Relaxed structures: Mg2Cd2ZnTe5

In Mg2Cd2ZnTe5, every Te atom was replaced by S or Se. Each began in the structure of Mg2Cd2ZnTe5, and the atoms and the lattice relaxed within its symmetry.

Mg2Cd2ZnTe5 (I-4m2), relaxed in PBEsol (our DFT code):
{"group": "I-4m2", "cell": {"a": 4.513, "c": 31.985}, "sites": [["Cd", "4e", 0, 0, 0.1982], ["Mg", "4e", 0, 0, 0.4043], ["Te", "2d", 0, 0.5, 0.75], ["Te", "4f", 0, 0.5, 0.1463], ["Te", "4f", 0, 0.5, 0.5447], ["Zn", "2a", 0, 0, 0]]}

Mg2Cd2ZnTe5 (I-4m2), relaxed in LDA (Quantum ESPRESSO):
{"group": "I-4m2", "cell": {"a": 4.465, "c": 31.627}, "sites": [["Cd", "4e", 0, 0, 0.1982], ["Mg", "4e", 0, 0, 0.4044], ["Te", "2d", 0, 0.5, 0.75], ["Te", "4f", 0, 0.5, 0.1461], ["Te", "4f", 0, 0.5, 0.5447], ["Zn", "2a", 0, 0, 0]]}

Mg2Cd2ZnS5 (I-4m2), relaxed in PBEsol (our DFT code):
{"group": "I-4m2", "cell": {"a": 3.999, "c": 28.359}, "sites": [["Cd", "4e", 0, 0, 0.1965], ["Mg", "4e", 0, 0, 0.4064], ["S", "2d", 0, 0.5, 0.75], ["S", "4f", 0, 0.5, 0.1429], ["S", "4f", 0, 0.5, 0.5441], ["Zn", "2a", 0, 0, 0]]}

Mg2Cd2ZnSe5 (I-4m2), relaxed in PBEsol (our DFT code):
{"group": "I-4m2", "cell": {"a": 4.192, "c": 29.732}, "sites": [["Cd", "4e", 0, 0, 0.1971], ["Mg", "4e", 0, 0, 0.4056], ["Se", "2d", 0, 0.5, 0.75], ["Se", "4f", 0, 0.5, 0.144], ["Se", "4f", 0, 0.5, 0.5444], ["Zn", "2a", 0, 0, 0]]}

Mg2Cd2ZnSe5 (I-4m2), relaxed in LDA (Quantum ESPRESSO):
{"group": "I-4m2", "cell": {"a": 4.146, "c": 29.398}, "sites": [["Cd", "4e", 0, 0, 0.197], ["Mg", "4e", 0, 0, 0.4057], ["Se", "2d", 0, 0.5, 0.75], ["Se", "4f", 0, 0.5, 0.1439], ["Se", "4f", 0, 0.5, 0.5444], ["Zn", "2a", 0, 0, 0]]}
